Relaxed structures: NiSi2

Shear strain was applied to NiSi2 between [001] and [110]. The strain is the decrease of the right angle between them, in hundredths of a radian. Only the atoms relaxed in the strained cells.

NiSi2 (Fm-3m), +1.5% shear strain between [001] and [110], relaxed in PBEsol (our DFT code):
{"group": "C2/m", "cell": {"a": 6.552, "b": 3.81, "c": 3.81, "beta": 124.69}, "sites": [["Ni", "2a", 0, 0, 0], ["Si", "4i", 0.25, 0.5, 0.2526]]}

NiSi2 (Fm-3m), +3% shear strain between [001] and [110], relaxed in PBEsol (our DFT code):
{"group": "C2/m", "cell": {"a": 6.506, "b": 3.81, "c": 3.81, "beta": 124.11}, "sites": [["Ni", "2a", 0, 0, 0], ["Si", "4i", 0.2499, 0.5, 0.2552]]}

NiSi2 (Fm-3m), +4.5% shear strain between [001] and [110], relaxed in PBEsol (our DFT code):
{"group": "C2/m", "cell": {"a": 6.459, "b": 3.81, "c": 3.811, "beta": 123.54}, "sites": [["Ni", "2a", 0, 0, 0], ["Si", "4i", 0.2499, 0.5, 0.2577]]}

NiSi2 (Fm-3m), +4.5% shear strain between [001] and [110], relaxed in PBE (VASP):
{"group": "C2/m", "cell": {"a": 6.526, "b": 3.849, "c": 3.85, "beta": 123.54}, "sites": [["Ni", "2a", 0, 0, 0], ["Si", "4i", 0.2499, 0.5, 0.258]]}

NiSi2 (Fm-3m), +4.5% shear strain between [001] and [110], relaxed in r2SCAN (our DFT code):
{"group": "C2/m", "cell": {"a": 6.454, "b": 3.807, "c": 3.808, "beta": 123.54}, "sites": [["Ni", "2a", 0, 0, 0], ["Si", "4i", 0.25, 0.5, 0.2575]]}
